Relaxed structures: PbSnAsBi

In PbSnAsBi, every As atom was replaced by P or Sb. Each began in the structure of PbSnAsBi, and the atoms and the lattice relaxed within its symmetry.

PbSnSbBi (R3m), held on the lattice of PbSnAsBi, relaxed in PBE (GPAW):
{"group": "R3m", "cell": {"a": 4.977, "c": 20.348}, "sites": [["Bi", "3a", 0, 0, 0.0139], ["Pb", "3a", 0, 0, 0.6103], ["Sb", "3a", 0, 0, 0.4494], ["Sn", "3a", 0, 0, 0.1765]]}
